Relaxed structures: GaAlP2

In GaAlP2, every P atom was replaced by N, As or Sb. Each began in the structure of GaAlP2, and the atoms and the lattice relaxed within its symmetry.

GaAlAs2 (P-4m2), held on the lattice of GaAlP2, relaxed in PBEsol (VASP):
{"group": "P-4m2", "cell": {"a": 3.86, "c": 10.894}, "sites": [["Al", "2g", 0, 0.5, 0.6255], ["As", "1b", 0.5, 0.5, 0], ["As", "1c", 0.5, 0.5, 0.5], ["As", "2e", 0, 0, 0.2493], ["Ga", "2g", 0, 0.5, 0.1244]]}
